Relaxed structures: Ga2TeS

Hydrostatic pressure was applied to Ga2TeS. The atoms and the lattice relaxed at each pressure.

Ga2TeS (Fmmm), at 1.5 GPa, relaxed in r2SCAN (VASP):
{"group": "Fmmm", "cell": {"a": 6.4, "b": 10.881, "c": 11.179}, "sites": [["Ga", "8f", 0.25, 0.25, 0.25], ["Ga", "8g", 0.2292, 0, 0], ["S", "8h", 0, 0.1623, 0], ["Te", "8i", 0, 0, 0.3236]]}

Ga2TeS (Fmmm), at 1.5 GPa, relaxed in PBEsol (VASP):
{"group": "Fmmm", "cell": {"a": 6.356, "b": 10.558, "c": 10.763}, "sites": [["Ga", "8f", 0.25, 0.25, 0.25], ["Ga", "8g", 0.2289, 0, 0], ["S", "8h", 0, 0.1695, 0], ["Te", "8i", 0, 0, 0.3158]]}

Ga2TeS (Fmmm), at 3 GPa, relaxed in r2SCAN (VASP):
{"group": "Fmmm", "cell": {"a": 6.356, "b": 10.685, "c": 10.99}, "sites": [["Ga", "8f", 0.25, 0.25, 0.25], ["Ga", "8g", 0.229, 0, 0], ["S", "8h", 0, 0.1657, 0], ["Te", "8i", 0, 0, 0.3211]]}

Ga2TeS (Fmmm), at 3 GPa, relaxed in PBEsol (VASP):
{"group": "Fmmm", "cell": {"a": 6.317, "b": 10.412, "c": 10.604}, "sites": [["Ga", "8f", 0.25, 0.25, 0.25], ["Ga", "8g", 0.2286, 0, 0], ["S", "8h", 0, 0.1725, 0], ["Te", "8i", 0, 0, 0.3138]]}

Ga2TeS (Fmmm), at 4.5 GPa, relaxed in r2SCAN (VASP):
{"group": "Fmmm", "cell": {"a": 6.319, "b": 10.547, "c": 10.83}, "sites": [["Ga", "8f", 0.25, 0.25, 0.25], ["Ga", "8g", 0.229, 0, 0], ["S", "8h", 0, 0.1682, 0], ["Te", "8i", 0, 0, 0.3191]]}

Ga2TeS (Fmmm), at 4.5 GPa, relaxed in PBEsol (VASP):
{"group": "Fmmm", "cell": {"a": 6.325, "b": 10.168, "c": 10.462}, "sites": [["Ga", "8f", 0.25, 0.25, 0.25], ["Ga", "8g", 0.2284, 0, 0], ["S", "8h", 0, 0.1765, 0], ["Te", "8i", 0, 0, 0.3116]]}
